Relaxed structures: Ta2Mo3

In Ta2Mo3, every Mo atom was replaced by Nb, W or Re. Each began in the structure of Ta2Mo3, and the atoms and the lattice relaxed within its symmetry.

Ta2Mo3 (R-3m), relaxed in PBE+rVV10L (VASP):
{"group": "R-3m", "cell": {"a": 4.524, "c": 14.014}, "sites": [["Mo", "3a", 0, 0, 0], ["Mo", "6c", 0, 0, 0.1956], ["Ta", "6c", 0, 0, 0.3966]]}

Ta2Nb3 (R-3m), relaxed in PBE+rVV10L (VASP):
{"group": "R-3m", "cell": {"a": 4.674, "c": 14.27}, "sites": [["Nb", "3a", 0, 0, 0], ["Nb", "6c", 0, 0, 0.1966], ["Ta", "6c", 0, 0, 0.3979]]}

Ta2Nb3 (R-3m), relaxed in r2SCAN (our DFT code):
{"group": "R-3m", "cell": {"a": 4.677, "c": 14.267}, "sites": [["Nb", "3a", 0, 0, 0], ["Nb", "6c", 0, 0, 0.1963], ["Ta", "6c", 0, 0, 0.3976]]}

Ta2W3 (R-3m), relaxed in PBEsol (our DFT code):
{"group": "R-3m", "cell": {"a": 4.508, "c": 13.935}, "sites": [["Ta", "6c", 0, 0, 0.3976], ["W", "3a", 0, 0, 0], ["W", "6c", 0, 0, 0.1962]]}

Ta2W3 (R-3m), relaxed in PBE+rVV10L (VASP):
{"group": "R-3m", "cell": {"a": 4.544, "c": 14.058}, "sites": [["Ta", "6c", 0, 0, 0.3975], ["W", "3a", 0, 0, 0], ["W", "6c", 0, 0, 0.1961]]}

Ta2Re3 (R-3m), relaxed in PBE+rVV10L (VASP):
{"group": "R-3m", "cell": {"a": 4.481, "c": 13.839}, "sites": [["Re", "3a", 0, 0, 0], ["Re", "6c", 0, 0, 0.2016], ["Ta", "6c", 0, 0, 0.3992]]}

Ta2Re3 (R-3m), relaxed in r2SCAN (our DFT code):
{"group": "R-3m", "cell": {"a": 4.468, "c": 13.801}, "sites": [["Re", "3a", 0, 0, 0], ["Re", "6c", 0, 0, 0.2013], ["Ta", "6c", 0, 0, 0.3991]]}

Ta2Nb3 (R-3m), held on the lattice of Ta2Mo3, relaxed in PBEsol (our DFT code):
{"group": "R-3m", "cell": {"a": 4.488, "c": 13.894}, "sites": [["Nb", "3a", 0, 0, 0], ["Nb", "6c", 0, 0, 0.1963], ["Ta", "6c", 0, 0, 0.3978]]}

Ta2Nb3 (R-3m), held on the lattice of Ta2Mo3, relaxed in PBE+rVV10L (VASP):
{"group": "R-3m", "cell": {"a": 4.524, "c": 14.013}, "sites": [["Nb", "3a", 0, 0, 0], ["Nb", "6c", 0, 0, 0.1962], ["Ta", "6c", 0, 0, 0.3978]]}

Ta2Nb3 (R-3m), held on the lattice of Ta2Mo3, relaxed in r2SCAN (our DFT code):
{"group": "R-3m", "cell": {"a": 4.513, "c": 14.016}, "sites": [["Nb", "3a", 0, 0, 0], ["Nb", "6c", 0, 0, 0.1957], ["Ta", "6c", 0, 0, 0.3975]]}
